Relaxed structures: Fe2Pd9Bi

In Fe2Pd9Bi, one Pd atom in 18 (site 2 of 4) was replaced by Cu, Pt or Au. All runs used one cell of 24 atoms, in which the atoms and the lattice relaxed.

Fe2Pd9Bi (P4/mmm), spin-polarized, relaxed in PBEsol:
{"group": "P4/mmm", "cell": {"a": 3.918, "c": 11.694}, "sites": [["Bi", "1a", 0, 0, 0], ["Fe", "2g", 0, 0, 0.3421], ["Pd", "1c", 0.5, 0.5, 0], ["Pd", "2e", 0, 0.5, 0.5], ["Pd", "2h", 0.5, 0.5, 0.3407], ["Pd", "4i", 0, 0.5, 0.183]]}

Cu substituting for Pd (site 2 of 4) in Fe2Pd9Bi (P4/mmm), 1 in 18, spin-polarized, relaxed in PBEsol:
{"group": "Fmmm", "cell": {"a": 7.732, "b": 7.883, "c": 23.385}, "sites": [["Bi", "8c", 0, 0.25, 0.25], ["Cu", "4b", 0, 0, 0.5], ["Fe", "16m", 0, 0.25, 0.4211], ["Pd", "4a", 0, 0, 0], ["Pd", "8d", 0.25, 0, 0.25], ["Pd", "8e", 0.25, 0.25, 0], ["Pd", "8i", 0, 0, 0.1563], ["Pd", "8i", 0, 0, 0.3402], ["Pd", "16j", 0.25, 0.25, 0.1575], ["Pd", "16n", 0.2404, 0, 0.4218]]}

Pt substituting for Pd (site 2 of 4) in Fe2Pd9Bi (P4/mmm), 1 in 18, spin-polarized, relaxed in PBEsol:
{"group": "Fmmm", "cell": {"a": 7.828, "b": 7.846, "c": 23.406}, "sites": [["Bi", "8d", 0.25, 0, 0.25], ["Fe", "16n", 0.2491, 0, 0.4211], ["Pd", "4a", 0, 0, 0], ["Pd", "8c", 0, 0.25, 0.25], ["Pd", "8e", 0.25, 0.25, 0], ["Pd", "8i", 0, 0, 0.1582], ["Pd", "8i", 0, 0, 0.3412], ["Pd", "16j", 0.25, 0.25, 0.1587], ["Pd", "16m", 0, 0.25, 0.4202], ["Pt", "4b", 0, 0, 0.5]]}

Au substituting for Pd (site 2 of 4) in Fe2Pd9Bi (P4/mmm), 1 in 18, spin-polarized, relaxed in PBEsol:
{"group": "Fmmm", "cell": {"a": 7.82, "b": 7.87, "c": 23.5}, "sites": [["Au", "4b", 0, 0, 0.5], ["Bi", "8c", 0, 0.25, 0.25], ["Fe", "16m", 0, 0.2449, 0.0805], ["Pd", "4a", 0, 0, 0], ["Pd", "8d", 0.25, 0, 0.25], ["Pd", "8e", 0.25, 0.25, 0], ["Pd", "8i", 0, 0, 0.1594], ["Pd", "8i", 0, 0, 0.3414], ["Pd", "16j", 0.25, 0.25, 0.1588], ["Pd", "16n", 0.2482, 0, 0.0804]]}
